Relaxed structures: Pt2InAs

Films of Pt2InAs with (100) faces were cut to different thicknesses. Each has the bulk's composition, and bare surfaces. Indices refer to the conventional cell of the ordered crystal (Pmn21). The in-plane lattice was held at the bulk's, and all atoms relaxed.

Pt2InAs (Pmn21), relaxed in LDA (VASP):
{"group": "Pmn2_1", "cell": {"a": 3.696, "b": 6.235, "c": 6.06}, "sites": [["As", "2a", 0, 0.4216, 0.0849], ["In", "2a", 0, 0.9523, 0.4075], ["Pt", "2a", 0, 0.2833, 0.6917], ["Pt", "2a", 0, 0.7306, 0.8159]]}

The (100) surface of Pt2InAs (Pmn21), 3.7 Å film, relaxed in LDA (VASP):
8
Lattice="6.2345 0 0 0 6.0599 0 0 0 14.8479" pbc="T T F"
In 0 3.03 5.986
As 3.117 0 6.168
Pt 1.667 1.515 7.424
Pt 4.568 1.515 7.424
Pt 1.667 4.545 7.424
Pt 4.568 4.545 7.424
As 3.117 3.03 8.679
In 0 0 8.862

The (100) surface of Pt2InAs (Pmn21), 5.5 Å film, relaxed in LDA (VASP):
12
Lattice="6.2345 0 0 0 6.0599 0 0 0 16.6958" pbc="T T F"
As 2.693 0.425 6.457
In 5.934 2.604 6.565
Pt 4.562 4.902 6.629
Pt 1.805 4.228 6.785
Pt 4.417 1.163 8.348
Pt 1.647 1.779 8.348
As 3.545 3.495 8.348
In 0.226 5.604 8.348
Pt 1.805 4.228 9.911
In 5.934 2.604 10.131
Pt 4.562 4.902 10.067
As 2.693 0.425 10.239

The (100) surface of Pt2InAs (Pmn21), 7.4 Å film, relaxed in LDA (VASP):
16
Lattice="6.2345 0 0 0 6.0599 0 0 0 18.5437" pbc="T T F"
As 2.691 0.413 6.287
In 5.944 2.662 6.554
Pt 4.542 4.902 6.738
Pt 1.806 4.279 6.817
Pt 4.435 1.194 8.166
Pt 1.676 1.75 8.166
As 3.486 3.52 8.428
In 0.229 5.52 8.495
In 6.005 2.49 10.049
As 2.749 0.49 10.116
Pt 1.799 4.224 10.378
Pt 4.559 4.78 10.378
Pt 4.428 1.249 11.727
Pt 1.693 1.872 11.806
In 0.29 5.692 11.989
As 3.544 3.443 12.257
